NaTe2O6 (Fd-3m)

NaTe2O6 was modelled from CsSe2O6 (R-3m; itself made from CsTe2O6 by substitution) by replacing Se by Te, then replacing Cs by Na.

Method
Structure relaxed by PBE in a DFT program. Relaxed separately: the machine-learned potential MACE-MPA-0 and r2SCAN.

Computing times, on virtual CPUs of a shared Intel Xeon (Granite Rapids) server
Method | k-points | One run
PBE | 5×5×5 | 46 s on 1 CPU
r2SCAN | 5×5×5 | 35 s on 1 CPU
MACE-MPA-0 | n/a | under 1 s on 1 CPU
One run is the wall time to compute the 18-atom cell from scratch, at fixed geometry with those k-points, plus any analysis of its bands, orbitals and charges, which differs between methods.

A machine-learned potential finds that this structure, once disturbed, distorts and gains at least 40 meV per atom. The density of states is a broadened average over interpolated bands, and can be 20% or more from the value at the Fermi level itself.

Structure
The crystal is cubic (Fd-3m). Its primitive cell in extended XYZ format, in Å:
18
Lattice="3.7016 2.1371 6.0447 -3.7016 2.1371 6.0447 0 -4.2742 6.0447" pbc="T T T"
O 1.458 0.842 5.61
O 1.458 0.842 10.144
O 1.458 -0.842 12.524
O -1.458 0.842 5.61
O 0 -1.683 10.144
O -1.458 -0.842 12.524
O -1.458 0.842 10.144
O 1.458 -0.842 7.99
O 0 1.683 12.524
O 0 1.683 7.99
O -1.458 -0.842 7.99
O 0 -1.683 5.61
Te 1.851 -1.069 6.045
Te 0 2.137 6.045
Te 0 0 9.067
Te -1.851 -1.069 6.045
Na 0 0 15.867
Na 0 0 2.267

Properties
Formation energy (eV/atom): PBE gives −1.010, MACE-MPA-0 gives −1.250, r2SCAN gives −1.120
Volume per atom (Å³): PBE gives 15.94, MACE-MPA-0 gives 16.04, r2SCAN gives 15.44
Bulk modulus (GPa): MACE-MPA-0 gives 83
Density of states within 0.4 eV of E_F (states/eV per atom): PBE gives 0.08, r2SCAN gives 0.06

It has no band gap in PBE, and the states at the Fermi level are mainly O p and Te s.

Stability
At 0 K, PBE finds it unstable, with imaginary vibration at the zone centre (down to 85i cm⁻¹).